Relaxed structures: Hf3Ga2

Biaxial strain was applied to Hf3Ga2 in the (001) plane. Positive strain is tensile. The atoms and the rest of the lattice relaxed, so that the only stress is the imposed one.

Hf3Ga2 (P4/mbm), relaxed in mBEEF (VASP):
{"group": "P4/mbm", "cell": {"a": 7.188, "c": 3.63}, "sites": [["Ga", "4g", 0.1249, 0.3751, 0], ["Hf", "2a", 0, 0, 0], ["Hf", "4h", 0.1759, 0.6759, 0.5]]}

Hf3Ga2 (P4/mbm), relaxed in HISS (our DFT code):
{"group": "P4/mbm", "cell": {"a": 7.238, "c": 3.671}, "sites": [["Ga", "4g", 0.1242, 0.3758, 0], ["Hf", "2a", 0, 0, 0], ["Hf", "4h", 0.1754, 0.6754, 0.5]]}

Hf3Ga2 (P4/mbm), +1% biaxial strain in the (001) plane, relaxed in r2SCAN (our DFT code):
{"group": "P4/mbm", "cell": {"a": 7.298, "c": 3.6}, "sites": [["Ga", "4g", 0.1234, 0.3766, 0], ["Hf", "2a", 0, 0, 0], ["Hf", "4h", 0.1763, 0.6763, 0.5]]}

Hf3Ga2 (P4/mbm), +1% biaxial strain in the (001) plane, relaxed in PBEsol (our DFT code):
{"group": "P4/mbm", "cell": {"a": 7.255, "c": 3.561}, "sites": [["Ga", "4g", 0.1231, 0.3769, 0], ["Hf", "2a", 0, 0, 0], ["Hf", "4h", 0.1769, 0.6769, 0.5]]}

Hf3Ga2 (P4/mbm), +1% biaxial strain in the (001) plane, relaxed in r2SCAN+SOC (our DFT code):
{"group": "P4/mbm", "cell": {"a": 7.291, "c": 3.603}, "sites": [["Ga", "4g", 0.1236, 0.3764, 0], ["Hf", "2a", 0, 0, 0], ["Hf", "4h", 0.1761, 0.6761, 0.5]]}

Hf3Ga2 (P4/mbm), +1% biaxial strain in the (001) plane, relaxed in mBEEF (VASP):
{"group": "P4/mbm", "cell": {"a": 7.26, "c": 3.589}, "sites": [["Ga", "4g", 0.1247, 0.3753, 0], ["Hf", "2a", 0, 0, 0], ["Hf", "4h", 0.1761, 0.6761, 0.5]]}

Hf3Ga2 (P4/mbm), +1% biaxial strain in the (001) plane, relaxed in HISS (our DFT code):
{"group": "P4/mbm", "cell": {"a": 7.313, "c": 3.591}, "sites": [["Ga", "4g", 0.1233, 0.3767, 0], ["Hf", "2a", 0, 0, 0], ["Hf", "4h", 0.1761, 0.6761, 0.5]]}

Hf3Ga2 (P4/mbm), +1% biaxial strain in the (001) plane, relaxed in HSE06 (our DFT code):
{"group": "P4/mbm", "cell": {"a": 7.332, "c": 3.602}, "sites": [["Ga", "4g", 0.1235, 0.3765, 0], ["Hf", "2a", 0, 0, 0], ["Hf", "4h", 0.1761, 0.6761, 0.5]]}

Hf3Ga2 (P4/mbm), +2% biaxial strain in the (001) plane, relaxed in r2SCAN (our DFT code):
{"group": "P4/mbm", "cell": {"a": 7.37, "c": 3.53}, "sites": [["Ga", "4g", 0.1226, 0.3774, 0], ["Hf", "2a", 0, 0, 0], ["Hf", "4h", 0.1769, 0.6769, 0.5]]}

Hf3Ga2 (P4/mbm), +2% biaxial strain in the (001) plane, relaxed in PBEsol (our DFT code):
{"group": "P4/mbm", "cell": {"a": 7.326, "c": 3.492}, "sites": [["Ga", "4g", 0.1222, 0.3777, 0], ["Hf", "2a", 0, 0, 0], ["Hf", "4h", 0.1775, 0.6775, 0.5]]}

Hf3Ga2 (P4/mbm), +2% biaxial strain in the (001) plane, relaxed in r2SCAN+SOC (our DFT code):
{"group": "P4/mbm", "cell": {"a": 7.363, "c": 3.531}, "sites": [["Ga", "4g", 0.1228, 0.3772, 0], ["Hf", "2a", 0, 0, 0], ["Hf", "4h", 0.1767, 0.6767, 0.5]]}

Hf3Ga2 (P4/mbm), +2% biaxial strain in the (001) plane, relaxed in mBEEF (VASP):
{"group": "P4/mbm", "cell": {"a": 7.332, "c": 3.47}, "sites": [["Ga", "4g", 0.1198, 0.3802, 0], ["Hf", "2a", 0, 0, 0], ["Hf", "4h", 0.1794, 0.6794, 0.5]]}

Hf3Ga2 (P4/mbm), +2% biaxial strain in the (001) plane, relaxed in HISS (our DFT code):
{"group": "P4/mbm", "cell": {"a": 7.385, "c": 3.525}, "sites": [["Ga", "4g", 0.1227, 0.3773, 0], ["Hf", "2a", 0, 0, 0], ["Hf", "4h", 0.1765, 0.6765, 0.5]]}

Hf3Ga2 (P4/mbm), +2% biaxial strain in the (001) plane, relaxed in HSE06 (our DFT code):
{"group": "P4/mbm", "cell": {"a": 7.405, "c": 3.533}, "sites": [["Ga", "4g", 0.1228, 0.3772, 0], ["Hf", "2a", 0, 0, 0], ["Hf", "4h", 0.1766, 0.6766, 0.5]]}

Hf3Ga2 (P4/mbm), +3% biaxial strain in the (001) plane, relaxed in r2SCAN (our DFT code):
{"group": "P4/mbm", "cell": {"a": 7.442, "c": 3.478}, "sites": [["Ga", "4g", 0.1221, 0.3779, 0], ["Hf", "2a", 0, 0, 0], ["Hf", "4h", 0.1772, 0.6772, 0.5]]}

Hf3Ga2 (P4/mbm), +3% biaxial strain in the (001) plane, relaxed in PBEsol (our DFT code):
{"group": "P4/mbm", "cell": {"a": 7.398, "c": 3.439}, "sites": [["Ga", "4g", 0.1217, 0.3783, 0], ["Hf", "2a", 0, 0, 0], ["Hf", "4h", 0.1779, 0.6779, 0.5]]}

Hf3Ga2 (P4/mbm), +3% biaxial strain in the (001) plane, relaxed in r2SCAN+SOC (our DFT code):
{"group": "P4/mbm", "cell": {"a": 7.435, "c": 3.478}, "sites": [["Ga", "4g", 0.1223, 0.3777, 0], ["Hf", "2a", 0, 0, 0], ["Hf", "4h", 0.177, 0.677, 0.5]]}

Hf3Ga2 (P4/mbm), +3% biaxial strain in the (001) plane, relaxed in mBEEF (VASP):
{"group": "P4/mbm", "cell": {"a": 7.404, "c": 3.433}, "sites": [["Ga", "4g", 0.1203, 0.3797, 0], ["Hf", "2a", 0, 0, 0], ["Hf", "4h", 0.1791, 0.6791, 0.5]]}

Hf3Ga2 (P4/mbm), +3% biaxial strain in the (001) plane, relaxed in HISS (our DFT code):
{"group": "P4/mbm", "cell": {"a": 7.458, "c": 3.48}, "sites": [["Ga", "4g", 0.1223, 0.3777, 0], ["Hf", "2a", 0, 0, 0], ["Hf", "4h", 0.1767, 0.6767, 0.5]]}

Hf3Ga2 (P4/mbm), +3% biaxial strain in the (001) plane, relaxed in HSE06 (our DFT code):
{"group": "P4/mbm", "cell": {"a": 7.478, "c": 3.485}, "sites": [["Ga", "4g", 0.1224, 0.3776, 0], ["Hf", "2a", 0, 0, 0], ["Hf", "4h", 0.1769, 0.6769, 0.5]]}

Hf3Ga2 (P4/mbm), +3% biaxial strain in the (001) plane, other dimensions held, relaxed in r2SCAN (our DFT code):
{"group": "P4/mbm", "cell": {"a": 7.442, "c": 3.661}, "sites": [["Ga", "4g", 0.1238, 0.3762, 0], ["Hf", "2a", 0, 0, 0], ["Hf", "4h", 0.1761, 0.6761, 0.5]]}

Hf3Ga2 (P4/mbm), +3% biaxial strain in the (001) plane, other dimensions held, relaxed in PBEsol (our DFT code):
{"group": "P4/mbm", "cell": {"a": 7.398, "c": 3.621}, "sites": [["Ga", "4g", 0.1234, 0.3766, 0], ["Hf", "2a", 0, 0, 0], ["Hf", "4h", 0.1767, 0.6767, 0.5]]}

Hf3Ga2 (P4/mbm), +3% biaxial strain in the (001) plane, other dimensions held, relaxed in r2SCAN+SOC (our DFT code):
{"group": "P4/mbm", "cell": {"a": 7.435, "c": 3.661}, "sites": [["Ga", "4g", 0.1239, 0.3761, 0], ["Hf", "2a", 0, 0, 0], ["Hf", "4h", 0.1759, 0.6759, 0.5]]}

Hf3Ga2 (P4/mbm), +3% biaxial strain in the (001) plane, other dimensions held, relaxed in mBEEF (VASP):
{"group": "P4/mbm", "cell": {"a": 7.404, "c": 3.629}, "sites": [["Ga", "4g", 0.125, 0.375, 0], ["Hf", "2a", 0, 0, 0], ["Hf", "4h", 0.1759, 0.6759, 0.5]]}

Hf3Ga2 (P4/mbm), +3% biaxial strain in the (001) plane, other dimensions held, relaxed in HISS (our DFT code):
{"group": "P4/mbm", "cell": {"a": 7.458, "c": 3.669}, "sites": [["Ga", "4g", 0.1237, 0.3763, 0], ["Hf", "2a", 0, 0, 0], ["Hf", "4h", 0.1759, 0.6759, 0.5]]}

Hf3Ga2 (P4/mbm), +3% biaxial strain in the (001) plane, other dimensions held, relaxed in HSE06 (our DFT code):
{"group": "P4/mbm", "cell": {"a": 7.478, "c": 3.678}, "sites": [["Ga", "4g", 0.124, 0.376, 0], ["Hf", "2a", 0, 0, 0], ["Hf", "4h", 0.1759, 0.6759, 0.5]]}
